Relaxed structures: TaWCr2

In TaWCr2, one Cr atom in 16 was replaced by V or Fe. All runs used one cell of 32 atoms, in which the atoms and the lattice relaxed.

TaWCr2 (Fm-3m), relaxed in AM05 (VASP):
{"group": "Fm-3m", "cell": {"a": 6.032}, "sites": [["Cr", "8c", 0.25, 0.25, 0.25], ["Ta", "4a", 0, 0, 0], ["W", "4b", 0, 0, 0.5]]}

V substituting for Cr in TaWCr2 (Fm-3m), 1 in 16, relaxed in r2SCAN (our DFT code):
{"group": "F-43m", "cell": {"a": 12.188}, "sites": [["Cr", "4b", 0, 0, 0.5], ["Cr", "4c", 0.25, 0.25, 0.25], ["Cr", "4d", 0.25, 0.25, 0.75], ["Cr", "24f", 0, 0, 0.2497], ["Cr", "24g", 0, 0.25, 0.25], ["Ta", "16e", 0.1248, 0.1248, 0.6248], ["Ta", "16e", 0.126, 0.126, 0.126], ["V", "4a", 0, 0, 0], ["W", "16e", 0.1246, 0.1246, 0.3754], ["W", "16e", 0.1258, 0.1258, 0.8742]]}

V substituting for Cr in TaWCr2 (Fm-3m), 1 in 16, relaxed in PBEsol (our DFT code):
{"group": "F-43m", "cell": {"a": 12.12}, "sites": [["Cr", "4b", 0, 0, 0.5], ["Cr", "4c", 0.25, 0.25, 0.25], ["Cr", "4d", 0.25, 0.25, 0.75], ["Cr", "24f", 0, 0, 0.2499], ["Cr", "24g", 0, 0.25, 0.25], ["Ta", "16e", 0.1248, 0.1248, 0.6248], ["Ta", "16e", 0.1259, 0.1259, 0.1259], ["V", "4a", 0, 0, 0], ["W", "16e", 0.1247, 0.1247, 0.3753], ["W", "16e", 0.1257, 0.1257, 0.8743]]}

Fe substituting for Cr in TaWCr2 (Fm-3m), 1 in 16, relaxed in r2SCAN (our DFT code):
{"group": "F-43m", "cell": {"a": 12.162}, "sites": [["Cr", "4b", 0, 0, 0.5], ["Cr", "4c", 0.25, 0.25, 0.25], ["Cr", "4d", 0.25, 0.25, 0.75], ["Cr", "24f", 0, 0, 0.2489], ["Cr", "24g", 0.0002, 0.25, 0.75], ["Fe", "4a", 0, 0, 0], ["Ta", "16e", 0.1245, 0.1245, 0.1245], ["Ta", "16e", 0.1248, 0.1248, 0.6248], ["W", "16e", 0.1254, 0.1254, 0.3746], ["W", "16e", 0.1257, 0.1257, 0.8743]]}

Fe substituting for Cr in TaWCr2 (Fm-3m), 1 in 16, relaxed in PBEsol (our DFT code):
{"group": "F-43m", "cell": {"a": 12.094}, "sites": [["Cr", "4b", 0, 0, 0.5], ["Cr", "4c", 0.25, 0.25, 0.25], ["Cr", "4d", 0.25, 0.25, 0.75], ["Cr", "24f", 0, 0, 0.2491], ["Cr", "24g", 0.0002, 0.25, 0.75], ["Fe", "4a", 0, 0, 0], ["Ta", "16e", 0.1245, 0.1245, 0.1245], ["Ta", "16e", 0.1249, 0.1249, 0.6249], ["W", "16e", 0.1254, 0.1254, 0.3746], ["W", "16e", 0.1255, 0.1255, 0.8745]]}

Fe substituting for Cr in TaWCr2 (Fm-3m), 1 in 16, relaxed in AM05 (VASP):
{"group": "F-43m", "cell": {"a": 12.053}, "sites": [["Cr", "4b", 0, 0, 0.5], ["Cr", "4c", 0.25, 0.25, 0.25], ["Cr", "4d", 0.25, 0.25, 0.75], ["Cr", "24f", 0, 0, 0.2492], ["Cr", "24g", 0.0002, 0.25, 0.75], ["Fe", "4a", 0, 0, 0], ["Ta", "16e", 0.1245, 0.1245, 0.1245], ["Ta", "16e", 0.1248, 0.1248, 0.6248], ["W", "16e", 0.1254, 0.1254, 0.3746], ["W", "16e", 0.1256, 0.1256, 0.8744]]}
